Computed properties of Li2SnS3 (Imm2)

The starting structure is a calculated one from the Open Quantum Materials Database.

Method
The geometry is from r2SCAN (VASP, 520 eV cutoff) under symmetry constraints. Single-point runs followed with the hybrid HSE06 (VASP). Values from PBEsol (VASP) follow a separate relaxation.

Computing times, on virtual CPUs of a shared Intel Xeon server
Method | k-points | One run
r2SCAN (VASP) | 7×7×7 | 4.1 min on 1 CPU
PBEsol (VASP) | 7×7×7 | 80 s on 1 CPU
LAK (VASP) | 7×7×7 | 7.7 min on 1 CPU
HSE06 (VASP) | 4×4×4 | 2.1 min on 12 CPUs
RS-DDH (VASP) | 4×4×4 | 2 min on 12 CPUs
One run is the wall time to compute the 6-atom cell from scratch, at fixed geometry with those k-points, plus any analysis of its bands, orbitals and charges, which differs between methods. One run of RS-DDH (VASP) leaves out the run for its permittivity.

The formation energy's elemental references include the S8 molecule. For the thermal conductivity, force constants were fitted to randomly displaced supercells, with k-meshes of their own, for the phonons' Boltzmann equation with three-phonon, four-phonon and isotope scattering. The crystal is perfect, ordered and at its 0 K volume, and conduction and scattering by electrons are left out. With r2SCAN or PBEsol, half of about 90 measured crystals came within a fifth and nine in ten within a factor of 2, not counting the softest and most anharmonic, for which no value is given. Where no program gave Born charges under r2SCAN, PBEsol's were used, which in eleven tests changed a value by up to 4%. A learned potential lacks long-range dipole forces, and is typically 10 to 25% from DFT.

Structure
The crystal is orthorhombic, Imm2 (No. 44), with a = 3.910 Å, b = 11.939 Å, c = 5.664 Å. Its sites are Li 4d (0, 0.3285, 0.000); S 2b (0, 1/2, 0.262), 4d (0, 0.1666, 0.256); Sn 2a (0, 0, 0.036).

Properties
Property | r2SCAN | HSE06 | PBEsol
Band gap (eV) | 1.99 | 2.66 | 1.53
Formation energy (eV/atom) | −1.063 | n/a | −0.906
Volume per atom (Å³) | 22.04 | n/a | 21.67
Mean lattice thermal conductivity at 300 K (W/(m K)) | 8.56 | n/a | 8.31
Mean static permittivity | n/a | n/a | 7.8

In r2SCAN the gap is indirect; the valence edge is mainly S p; the conduction edge is mainly S p and Sn s.

Stability
At 0 K, PBEsol finds no imaginary vibration at the zone centre.